Relaxed structures: GaSn2Bi

In GaSn2Bi, a fraction x of the Bi atoms was replaced by As. Every composition used one cell of 8 atoms with 2 of these sites, and the atoms and the lattice relaxed.

GaSn2Bi (I-42d), relaxed in r2SCAN (our DFT code):
{"group": "I-42d", "cell": {"a": 6.454, "c": 12.991}, "sites": [["Bi", "4b", 0, 0, 0.5], ["Ga", "4a", 0, 0, 0], ["Sn", "8d", 0.2097, 0.75, 0.125]]}

GaSn2Bi (I-42d), relaxed in BEEF-vdW (VASP):
{"group": "I-42d", "cell": {"a": 6.612, "c": 13.316}, "sites": [["Bi", "4b", 0, 0, 0.5], ["Ga", "4a", 0, 0, 0], ["Sn", "8d", 0.2113, 0.75, 0.125]]}

GaSn2Bi (I-42d), relaxed in r2SCAN+SOC (our DFT code):
{"group": "I-42d", "cell": {"a": 6.462, "c": 13.003}, "sites": [["Bi", "4b", 0, 0, 0.5], ["Ga", "4a", 0, 0, 0], ["Sn", "8d", 0.2092, 0.75, 0.125]]}

GaSn2Bi (I-42d), relaxed in HSE06 (our DFT code):
{"group": "I-42d", "cell": {"a": 6.453, "c": 13.001}, "sites": [["Bi", "4b", 0, 0, 0.5], ["Ga", "4a", 0, 0, 0], ["Sn", "8d", 0.2122, 0.75, 0.125]]}

Ga2Sn4BiAs (I-4), relaxed in PBEsol (our DFT code):
{"group": "I-4", "cell": {"a": 6.277, "c": 12.635}, "sites": [["As", "2d", 0, 0.5, 0.75], ["Bi", "2b", 0, 0, 0.5], ["Ga", "2a", 0, 0, 0], ["Ga", "2c", 0, 0.5, 0.25], ["Sn", "8g", 0.2267, 0.7673, 0.1312]]}

Ga2Sn4BiAs (I-4), relaxed in BEEF-vdW (VASP):
{"group": "I-4", "cell": {"a": 6.451, "c": 12.989}, "sites": [["As", "2d", 0, 0.5, 0.75], ["Bi", "2b", 0, 0, 0.5], ["Ga", "2a", 0, 0, 0], ["Ga", "2c", 0, 0.5, 0.25], ["Sn", "8g", 0.2282, 0.7675, 0.1312]]}

Ga2Sn4BiAs (I-4), relaxed in r2SCAN+SOC (our DFT code):
{"group": "I-4", "cell": {"a": 6.3, "c": 12.69}, "sites": [["As", "2d", 0, 0.5, 0.75], ["Bi", "2b", 0, 0, 0.5], ["Ga", "2a", 0, 0, 0], ["Ga", "2c", 0, 0.5, 0.25], ["Sn", "8g", 0.2262, 0.7672, 0.1312]]}

Ga2Sn4BiAs (I-4), relaxed in HSE06 (our DFT code):
{"group": "I-4", "cell": {"a": 6.302, "c": 12.683}, "sites": [["As", "2d", 0, 0.5, 0.75], ["Bi", "2b", 0, 0, 0.5], ["Ga", "2a", 0, 0, 0], ["Ga", "2c", 0, 0.5, 0.25], ["Sn", "8g", 0.2286, 0.7668, 0.1309]]}

GaSn2As (I-42d), relaxed in PBEsol (our DFT code):
{"group": "I-42d", "cell": {"a": 6.13, "c": 12.295}, "sites": [["As", "4b", 0, 0, 0.5], ["Ga", "4a", 0, 0, 0], ["Sn", "8d", 0.242, 0.75, 0.125]]}

GaSn2As (I-42d), relaxed in BEEF-vdW (VASP):
{"group": "I-42d", "cell": {"a": 6.29, "c": 12.624}, "sites": [["As", "4b", 0, 0, 0.5], ["Ga", "4a", 0, 0, 0], ["Sn", "8d", 0.2431, 0.75, 0.125]]}

GaSn2As (I-42d), relaxed in r2SCAN+SOC (our DFT code):
{"group": "I-42d", "cell": {"a": 6.144, "c": 12.338}, "sites": [["As", "4b", 0, 0, 0.5], ["Ga", "4a", 0, 0, 0], ["Sn", "8d", 0.2415, 0.75, 0.125]]}

GaSn2As (I-42d), relaxed in HSE06 (our DFT code):
{"group": "I-42d", "cell": {"a": 6.151, "c": 12.347}, "sites": [["As", "4b", 0, 0, 0.5], ["Ga", "4a", 0, 0, 0], ["Sn", "8d", 0.2433, 0.75, 0.125]]}
